Relaxed structures: Ga6PAs5

In Ga6PAs5, one Ga atom in 18 (site 1 of 6) was replaced by Zn or In. All runs used one cell of 36 atoms, in which the atoms and the lattice relaxed.

Zn substituting for Ga (site 1 of 6) in Ga6PAs5 (P3m1), 1 in 18, relaxed in r2SCAN (VASP):
{"group": "P31m", "cell": {"a": 6.859, "c": 19.666}, "sites": [["As", "1a", 0, 0, 0.1284], ["As", "1a", 0, 0, 0.4527], ["As", "1a", 0, 0, 0.7911], ["As", "2b", "1/3", "2/3", 0.1268], ["As", "2b", "1/3", "2/3", 0.454], ["As", "2b", "1/3", "2/3", 0.7916], ["As", "3c", 0, 0.3326, 0.9595], ["As", "3c", 0, 0.334, 0.6229], ["Ga", "1a", 0, 0, 0.0041], ["Ga", "1a", 0, 0, 0.6658], ["Ga", "2b", "1/3", "2/3", 0.0027], ["Ga", "2b", "1/3", "2/3", 0.3274], ["Ga", "2b", "1/3", "2/3", 0.6664], ["Ga", "3c", 0, 0.3301, 0.4974], ["Ga", "3c", 0, 0.3328, 0.8347], ["Ga", "3c", 0, 0.3355, 0.1728], ["P", "3c", 0, 0.3346, 0.2918], ["Zn", "1a", 0, 0, 0.3271]]}

Zn substituting for Ga (site 1 of 6) in Ga6PAs5 (P3m1), 1 in 18, relaxed in PBEsol (VASP):
{"group": "P31m", "cell": {"a": 6.848, "c": 19.634}, "sites": [["As", "1a", 0, 0, 0.1287], ["As", "1a", 0, 0, 0.4521], ["As", "1a", 0, 0, 0.7909], ["As", "2b", "1/3", "2/3", 0.1272], ["As", "2b", "1/3", "2/3", 0.4537], ["As", "2b", "1/3", "2/3", 0.7914], ["As", "3c", 0, 0.3326, 0.9595], ["As", "3c", 0, 0.334, 0.6226], ["Ga", "1a", 0, 0, 0.0043], ["Ga", "1a", 0, 0, 0.6656], ["Ga", "2b", "1/3", "2/3", 0.003], ["Ga", "2b", "1/3", "2/3", 0.3271], ["Ga", "2b", "1/3", "2/3", 0.6662], ["Ga", "3c", 0, 0.3301, 0.4971], ["Ga", "3c", 0, 0.3329, 0.8347], ["Ga", "3c", 0, 0.3355, 0.1733], ["P", "3c", 0, 0.3335, 0.2923], ["Zn", "1a", 0, 0, 0.3269]]}

In substituting for Ga (site 1 of 6) in Ga6PAs5 (P3m1), 1 in 18, relaxed in r2SCAN (VASP):
{"group": "P31m", "cell": {"a": 6.902, "c": 19.721}, "sites": [["As", "1a", 0, 0, 0.1284], ["As", "1a", 0, 0, 0.462], ["As", "1a", 0, 0, 0.7907], ["As", "2b", "1/3", "2/3", 0.125], ["As", "2b", "1/3", "2/3", 0.4551], ["As", "2b", "1/3", "2/3", 0.7923], ["As", "3c", 0, 0.332, 0.959], ["As", "3c", 0, 0.3354, 0.6245], ["Ga", "1a", 0, 0, 0.003], ["Ga", "1a", 0, 0, 0.6656], ["Ga", "2b", "1/3", "2/3", 0.0005], ["Ga", "2b", "1/3", "2/3", 0.3293], ["Ga", "2b", "1/3", "2/3", 0.6676], ["Ga", "3c", 0, 0.3319, 0.8342], ["Ga", "3c", 0, 0.3368, 0.4997], ["Ga", "3c", 0, 0.3373, 0.1687], ["In", "1a", 0, 0, 0.3296], ["P", "3c", 0, 0.3519, 0.2889]]}

In substituting for Ga (site 1 of 6) in Ga6PAs5 (P3m1), 1 in 18, relaxed in PBEsol (VASP):
{"group": "P31m", "cell": {"a": 6.891, "c": 19.683}, "sites": [["As", "1a", 0, 0, 0.1286], ["As", "1a", 0, 0, 0.4618], ["As", "1a", 0, 0, 0.7906], ["As", "2b", "1/3", "2/3", 0.1251], ["As", "2b", "1/3", "2/3", 0.4549], ["As", "2b", "1/3", "2/3", 0.7924], ["As", "3c", 0, 0.3318, 0.959], ["As", "3c", 0, 0.3354, 0.6244], ["Ga", "1a", 0, 0, 0.0032], ["Ga", "1a", 0, 0, 0.6654], ["Ga", "2b", "1/3", "2/3", 0.0005], ["Ga", "2b", "1/3", "2/3", 0.3292], ["Ga", "2b", "1/3", "2/3", 0.6675], ["Ga", "3c", 0, 0.332, 0.8342], ["Ga", "3c", 0, 0.3368, 0.4995], ["Ga", "3c", 0, 0.3371, 0.1689], ["In", "1a", 0, 0, 0.3294], ["P", "3c", 0, 0.3517, 0.2891]]}
